Relaxed structures: RbK2Bi

Films of RbK2Bi with (11-20) faces were cut to different thicknesses. Each has the bulk's composition, and bare surfaces. The in-plane lattice was held at the bulk's, and all atoms relaxed.

RbK2Bi (P-6m2), relaxed in r2SCAN+D4:
{"group": "P-6m2", "cell": {"a": 6.211, "c": 11.217}, "sites": [["Bi", "1a", 0, 0, 0], ["Bi", "1d", "1/3", "2/3", 0.5], ["K", "1e", "2/3", "1/3", 0], ["K", "1f", "2/3", "1/3", 0.5], ["K", "2h", "1/3", "2/3", 0.1674], ["Rb", "2g", 0, 0, 0.3337]]}

The (11-20) surface of RbK2Bi (P-6m2), 6.2 Å film, relaxed in r2SCAN:
16
Lattice="11.2581 0 0 0 10.7916 0 0 0 16.0888" pbc="T T F"
K 0 8.229 6.037
K 5.629 9.819 6.085
Rb 3.644 5.279 6.417
Rb 7.614 5.279 6.417
K 2.002 1.897 6.767
K 9.256 1.897 6.767
Bi 0 4.964 7.313
Bi 5.629 2.205 7.357
Bi 5.629 7.6 8.732
Bi 0 10.36 8.775
K 2.002 7.293 9.322
K 9.256 7.293 9.322
Rb 3.644 10.675 9.672
Rb 7.614 10.675 9.672
K 5.629 4.423 10.004
K 0 2.834 10.052

The (11-20) surface of RbK2Bi (P-6m2), 6.2 Å film, relaxed in PBEsol:
16
Lattice="11.1518 0 0 0 10.6958 0 0 0 16.0888" pbc="T T F"
K 0 8.163 6.055
K 5.576 9.717 6.104
Rb 3.606 5.255 6.435
Rb 7.545 5.255 6.435
K 1.982 1.861 6.755
K 9.169 1.861 6.755
Bi 5.576 2.192 7.341
Bi 0 4.915 7.309
Bi 5.576 7.54 8.748
Bi 0 10.263 8.78
K 1.982 7.209 9.334
K 9.169 7.209 9.334
Rb 3.606 10.602 9.653
Rb 7.545 10.602 9.653
K 0 2.816 10.033
K 5.576 4.369 9.985

The (11-20) surface of RbK2Bi (P-6m2), 6.2 Å film, relaxed in r2SCAN+D4:
16
Lattice="11.2171 0 0 0 10.7581 0 0 0 16.0888" pbc="T T F"
K 0 8.209 6.036
K 5.609 9.788 6.084
Rb 3.631 5.266 6.406
Rb 7.586 5.266 6.406
K 1.996 1.886 6.767
K 9.221 1.886 6.767
Bi 0 4.946 7.308
Bi 5.609 2.199 7.36
Bi 5.609 7.578 8.729
Bi 0 10.325 8.78
K 1.996 7.265 9.322
K 9.221 7.265 9.322
Rb 3.631 10.645 9.683
Rb 7.586 10.645 9.683
K 5.609 4.409 10.005
K 0 2.83 10.053

The (11-20) surface of RbK2Bi (P-6m2), 9.3 Å film, relaxed in r2SCAN:
24
Lattice="11.2581 0 0 0 10.7916 0 0 0 19.1776" pbc="T T F"
Rb 3.617 5.357 6.153
Rb 7.641 5.357 6.153
K 2.054 1.951 6.374
K 9.204 1.951 6.374
K 5.629 9.463 6.446
K 0 8.524 6.515
Bi 5.629 2.101 6.572
Bi 0 5.062 6.652
Rb 3.714 0.157 9.589
Rb 7.544 0.157 9.589
K 0 3.211 9.589
K 5.629 3.925 9.589
K 1.93 6.907 9.589
K 9.328 6.907 9.589
Bi 5.629 7.491 9.589
Bi 0 10.418 9.589
Bi 0 5.062 12.525
Bi 5.629 2.101 12.605
K 0 8.524 12.662
K 5.629 9.463 12.731
K 2.054 1.951 12.803
K 9.204 1.951 12.803
Rb 3.617 5.357 13.024
Rb 7.641 5.357 13.024

The (11-20) surface of RbK2Bi (P-6m2), 9.3 Å film, relaxed in PBEsol:
24
Lattice="11.1518 0 0 0 10.6958 0 0 0 19.1776" pbc="T T F"
Rb 3.568 5.338 6.166
Rb 7.583 5.338 6.166
K 2.035 1.892 6.379
K 9.116 1.892 6.379
K 0 8.442 6.527
K 5.576 9.385 6.457
Bi 5.576 2.115 6.631
Bi 0 4.986 6.701
Rb 3.662 0.156 9.589
Rb 7.49 0.156 9.589
K 0 3.137 9.589
K 5.576 3.948 9.589
K 1.932 6.861 9.589
K 9.22 6.861 9.589
Bi 5.576 7.466 9.589
Bi 0 10.294 9.589
Bi 5.576 2.115 12.547
Bi 0 4.986 12.476
K 0 8.442 12.65
K 5.576 9.385 12.721
K 2.035 1.892 12.798
K 9.116 1.892 12.798
Rb 3.568 5.338 13.011
Rb 7.583 5.338 13.011

The (11-20) surface of RbK2Bi (P-6m2), 9.3 Å film, relaxed in r2SCAN+D4:
24
Lattice="11.2171 0 0 0 10.7581 0 0 0 19.1776" pbc="T T F"
Rb 3.607 5.345 6.159
Rb 7.61 5.345 6.159
K 2.043 1.94 6.385
K 9.174 1.94 6.385
K 5.609 9.424 6.448
K 0 8.508 6.516
Bi 5.609 2.09 6.58
Bi 0 5.051 6.661
Rb 3.704 0.155 9.589
Rb 7.513 0.155 9.589
K 0 3.204 9.589
K 5.609 3.91 9.589
K 1.922 6.888 9.589
K 9.295 6.888 9.589
Bi 5.609 7.465 9.589
Bi 0 10.39 9.589
Bi 0 5.051 12.516
Bi 5.609 2.09 12.598
K 0 8.508 12.662
K 5.609 9.424 12.729
K 2.043 1.94 12.793
K 9.174 1.94 12.793
Rb 3.607 5.345 13.019
Rb 7.61 5.345 13.019

The (11-20) surface of RbK2Bi (P-6m2), 12.4 Å film, relaxed in r2SCAN:
32
Lattice="11.2581 0 0 0 10.7916 0 0 0 22.2663" pbc="T T F"
K 0 8.483 6.052
Rb 3.662 5.245 6.26
Rb 7.596 5.245 6.26
K 5.629 9.464 6.289
K 1.97 1.909 6.613
K 9.288 1.909 6.613
Bi 5.629 2.043 6.751
Bi 0 5.096 6.853
Bi 0 10.525 9.043
K 1.964 7.212 9.23
K 9.294 7.212 9.23
Bi 5.629 7.375 9.249
Rb 3.706 0.11 9.612
Rb 7.552 0.11 9.612
K 5.629 3.794 9.738
K 0 3.406 9.917
K 0 8.802 12.349
K 5.629 9.189 12.529
Rb 3.706 5.506 12.655
Rb 7.552 5.506 12.655
K 1.964 1.816 13.036
K 9.294 1.816 13.036
Bi 5.629 1.979 13.018
Bi 0 5.129 13.223
Bi 0 10.492 15.413
Bi 5.629 7.438 15.516
K 1.97 7.305 15.654
K 9.288 7.305 15.654
K 5.629 4.069 15.977
Rb 3.662 10.641 16.007
Rb 7.596 10.641 16.007
K 0 3.087 16.214

The (11-20) surface of RbK2Bi (P-6m2), 12.4 Å film, relaxed in PBEsol:
32
Lattice="11.1518 0 0 0 10.6958 0 0 0 22.2663" pbc="T T F"
K 0 8.385 6.057
Rb 3.618 5.205 6.298
Rb 7.534 5.205 6.298
K 5.576 9.383 6.342
K 1.951 1.863 6.634
K 9.201 1.863 6.634
Bi 5.576 2.037 6.786
Bi 0 5.031 6.885
Bi 0 10.411 9.018
K 1.955 7.161 9.213
K 9.197 7.161 9.213
Bi 5.576 7.33 9.268
Rb 3.654 0.126 9.625
Rb 7.498 0.126 9.625
K 5.576 3.78 9.739
K 0 3.37 9.931
K 0 8.718 12.335
K 5.576 9.127 12.528
Rb 3.654 5.474 12.642
Rb 7.498 5.474 12.642
Bi 5.576 1.982 12.998
K 1.955 1.813 13.053
K 9.197 1.813 13.053
Bi 0 5.063 13.249
Bi 0 10.379 15.381
Bi 5.576 7.385 15.48
K 1.951 7.211 15.632
K 9.201 7.211 15.632
K 5.576 4.035 15.924
Rb 3.618 10.553 15.969
Rb 7.534 10.553 15.969
K 0 3.037 16.21

The (11-20) surface of RbK2Bi (P-6m2), 12.4 Å film, relaxed in r2SCAN+D4:
32
Lattice="11.2171 0 0 0 10.7581 0 0 0 22.2663" pbc="T T F"
K 0 8.473 6.09
Rb 3.649 5.242 6.269
Rb 7.568 5.242 6.269
K 5.609 9.426 6.295
K 1.964 1.905 6.627
K 9.253 1.905 6.627
Bi 5.609 2.034 6.757
Bi 0 5.086 6.868
Bi 0 10.502 9.079
K 1.952 7.175 9.267
K 9.265 7.175 9.267
Bi 5.609 7.349 9.261
Rb 3.698 0.104 9.617
Rb 7.519 0.104 9.617
K 5.609 3.778 9.74
K 0 3.393 9.917
K 0 8.772 12.349
K 5.609 9.157 12.527
Rb 3.698 5.483 12.649
Rb 7.519 5.483 12.649
K 1.952 1.796 12.999
K 9.265 1.796 12.999
Bi 5.609 1.97 13.005
Bi 0 5.123 13.187
Bi 0 10.465 15.398
Bi 5.609 7.414 15.509
K 1.964 7.284 15.64
K 9.253 7.284 15.64
K 5.609 4.047 15.971
Rb 3.649 10.621 15.997
Rb 7.568 10.621 15.997
K 0 3.094 16.177

The (11-20) surface of RbK2Bi (P-6m2), 15.4 Å film, relaxed in r2SCAN:
40
Lattice="11.2581 0 0 0 10.7916 0 0 0 25.3551" pbc="T T F"
Rb 3.644 5.323 6.243
Rb 7.614 5.323 6.243
K 0 8.597 6.336
K 5.629 9.423 6.259
K 2.002 1.962 6.574
Bi 5.629 2.023 6.598
K 9.256 1.962 6.574
Bi 0 5.165 6.737
Bi 5.629 7.335 9.343
Bi 0 10.619 9.38
Rb 3.763 0.023 9.543
Rb 7.495 0.023 9.543
K 1.881 7.09 9.502
K 9.377 7.09 9.502
K 5.629 3.749 9.598
K 0 3.431 9.708
K 1.959 1.77 12.678
Bi 5.629 1.849 12.678
K 9.299 1.77 12.678
Bi 0 5.342 12.678
Rb 3.721 5.441 12.678
Rb 7.537 5.441 12.678
K 0 8.934 12.678
K 5.629 9.023 12.678
K 0 3.431 15.647
Rb 3.763 0.023 15.812
Rb 7.495 0.023 15.812
K 5.629 3.749 15.757
K 1.881 7.09 15.853
K 9.377 7.09 15.853
Bi 5.629 7.335 16.012
Bi 0 10.619 15.975
Bi 0 5.165 18.618
K 2.002 1.962 18.782
Bi 5.629 2.023 18.757
K 9.256 1.962 18.782
K 0 8.597 19.019
Rb 3.644 5.323 19.112
Rb 7.614 5.323 19.112
K 5.629 9.423 19.097

The (11-20) surface of RbK2Bi (P-6m2), 15.4 Å film, relaxed in PBEsol:
40
Lattice="11.1518 0 0 0 10.6958 0 0 0 25.3551" pbc="T T F"
Rb 3.602 5.297 6.31
Rb 7.549 5.297 6.31
K 5.576 9.339 6.304
K 0 8.513 6.363
K 1.98 1.911 6.611
K 9.172 1.911 6.611
Bi 5.576 2.019 6.679
Bi 0 5.102 6.802
Bi 5.576 7.285 9.361
Bi 0 10.509 9.382
K 1.873 7.041 9.521
K 9.279 7.041 9.521
Rb 3.712 0.017 9.568
Rb 7.44 0.017 9.568
K 5.576 3.735 9.635
K 0 3.382 9.735
K 1.955 1.757 12.678
Bi 5.576 1.842 12.678
K 9.197 1.757 12.678
Bi 0 5.284 12.678
Rb 3.667 5.406 12.678
Rb 7.484 5.406 12.678
K 0 8.859 12.678
K 5.576 8.949 12.678
K 0 3.382 15.62
K 5.576 3.735 15.72
Rb 3.712 0.017 15.788
Rb 7.44 0.017 15.788
K 1.873 7.041 15.835
K 9.279 7.041 15.835
Bi 5.576 7.285 15.994
Bi 0 10.509 15.973
Bi 0 5.102 18.553
K 1.98 1.911 18.744
K 9.172 1.911 18.744
Bi 5.576 2.019 18.676
Rb 3.602 5.297 19.045
Rb 7.549 5.297 19.045
K 0 8.513 18.992
K 5.576 9.339 19.051

The (11-20) surface of RbK2Bi (P-6m2), 15.4 Å film, relaxed in r2SCAN+D4:
40
Lattice="11.2171 0 0 0 10.7581 0 0 0 25.3551" pbc="T T F"
Rb 3.633 5.31 6.253
Rb 7.585 5.31 6.253
K 5.609 9.386 6.273
K 0 8.578 6.35
K 1.993 1.953 6.587
Bi 5.609 2.014 6.613
K 9.224 1.953 6.587
Bi 0 5.151 6.754
Bi 5.609 7.311 9.355
Bi 0 10.586 9.395
K 1.875 7.069 9.514
K 9.342 7.069 9.514
Rb 3.75 0.024 9.554
Rb 7.467 0.024 9.554
K 5.609 3.738 9.606
K 0 3.42 9.718
K 1.949 1.761 12.678
Bi 5.609 1.843 12.678
K 9.268 1.761 12.678
Bi 0 5.327 12.678
Rb 3.71 5.424 12.678
Rb 7.507 5.424 12.678
K 0 8.907 12.678
K 5.609 8.993 12.678
K 0 3.42 15.638
K 5.609 3.738 15.749
Rb 3.75 0.024 15.801
Rb 7.467 0.024 15.801
K 1.875 7.069 15.841
K 9.342 7.069 15.841
Bi 5.609 7.311 16
Bi 0 10.586 15.96
Bi 0 5.151 18.602
Bi 5.609 2.014 18.742
K 1.993 1.953 18.768
K 9.224 1.953 18.768
K 0 8.578 19.005
Rb 3.633 5.31 19.102
Rb 7.585 5.31 19.102
K 5.609 9.386 19.082
